Computed properties of Mg4Au3Ge (R-3m)

Mg4Au3Ge was built from Mg4Ag3Ge (R-3m) by replacing Ag by Au.

r2SCAN: meta-GGA DFT (VASP), gave the structure
PET-MAD-S 1.6: machine-learned potential, relaxed for itself

Computing times, on virtual CPUs of a shared Intel Xeon server
Method | k-points | One run
r2SCAN (VASP) | 10×10×10 | 5 min on 2 CPUs
SCAN (VASP) | 10×10×10 | 8.3 min on 2 CPUs
rMS-RPBEl (VASP) | 10×10×10 | 2.5 min on 4 CPUs
HSE06 (VASP) | 8×8×8 | 30 min on 16 CPUs
PET-MAD-S 1.6 | n/a | under 1 s on 1 CPU
One run is the wall time to compute the 8-atom cell from scratch, at fixed geometry with those k-points, plus any analysis of its bands, orbitals and charges, which differs between methods. HSE06 (VASP) takes its exact exchange from every second k-point along each axis.

The density of states is a broadened average over interpolated bands, and can be 20% or more from the value at the Fermi level itself.

Property | r2SCAN | PET-MAD-S 1.6
Formation energy (eV/atom) | −0.476 | −0.473
Volume per atom (Å³) | 17.70 | 17.85
Bulk modulus (GPa) | n/a | 73
Density of states at E_F (states/eV per atom) | 0.27 | n/a

It has no band gap in r2SCAN. It has none in HSE06 either.

At 0 K, PET-MAD-S 1.6 finds a vibration that is very soft or unstable.

The crystal is trigonal (R-3m). Its primitive cell in fractional coordinates:
a, b, c = 4.634, 4.634, 8.07 Å; α, β, γ = 106.68°, 106.68°, 60°
Mg 0.1235 0.1235 0.3706
Mg 0.8765 0.8765 0.6294
Mg 0.3741 0.3741 0.1223
Mg 0.6259 0.6259 0.8777
Ge 0.5 0.5 0.5
Au 0 0 0
Au 0.2516 0.2516 0.7548
Au 0.7484 0.7484 0.2452